Crystal record: GdV6Ge4Si2 (P6/mmm)

The starting structure is that of DyMn6Ge6 (P6/mmm), with Dy replaced by Gd, the Ge on one of its sites replaced by Si, and Mn replaced by V.

Method
VASP relaxed the atoms and the lattice in PBE+U, with PBE PAW potentials (Si, V_pv, Ge_d, Gd), a 520 eV cutoff, Gaussian smearing of 0.1 eV, U = 6 eV on Gd f and 6×6×3 k-points along the computed cell's own vectors. The spins are collinear and spin–orbit coupling is left out, so no moment has an orbital part. An atom's moment is the part within a sphere round it, so the atoms' moments needn't add up to the cell's. In a test, a search of spin orders like the one below ended with antiparallel spins for three in four known antiferromagnets, and with parallel ones for seven in eight ferromagnets.

Computing times, on virtual CPUs of a shared Intel Xeon server
Method | k-points | Work | Runs | Total CPU time
PBE+U (VASP) | 6×6×3 | 1 cell of 13 atoms, relaxed | 5 | 9.1 h
A total includes any relaxation, mostly from another method's geometry, and further runs for band edges, spin states, other properties or references, whose cells and meshes can differ.

The PBE+U formation energy is against the pure elements, each relaxed by the same method, and has no fitted corrections. In a test on known compounds, such values lay typically 0.05 eV per atom from measured enthalpies, and over 0.18 in one case of ten. It doesn't show whether the crystal is stable against other compounds.

Structure
The crystal is hexagonal, P6/mmm (No. 191), with a = 5.248 Å, c = 8.382 Å. These and the sites are of the conventional cell, and the computed one has 13 atoms.

Element | Site | Position | Spin moment in PBE+U (μB)
Si | 2d | 1/3, 2/3, 1/2 | 0.00
V | 6i | 0, 1/2, 0.2560 | −0.03
Ge | 2e | 0, 0, 0.3444 | −0.01
Ge | 2c | 1/3, 2/3, 0 | 0.00
Gd | 1a | 0, 0, 0 | 6.90

Results
Property | Method and value
Net spin moment of the 13-atom cell | PBE+U gives 6.99 μB
Formation energy | PBE+U gives −0.440 eV/atom
Volume | PBE+U gives 15.38 Å³ per atom

In PBE+U the state given has parallel spins, and no gap or one of under 0.1 eV. Its spins started with sizes of 2.5 μB on V and 7 μB on Gd. The crystal was first relaxed from a start with the spin of Gd opposed to those of the 3d metals, and two other patterns of signs were then tried at that geometry. The first state is the one given. The nearest other had antiparallel spins that cancel, and lay within 1 meV per atom of Gd of it, above or below. So small a difference leaves the true order open. The relaxation kept the symmetry of the atoms and their starting spins. Any distortions of under 0.02 Å were then averaged out.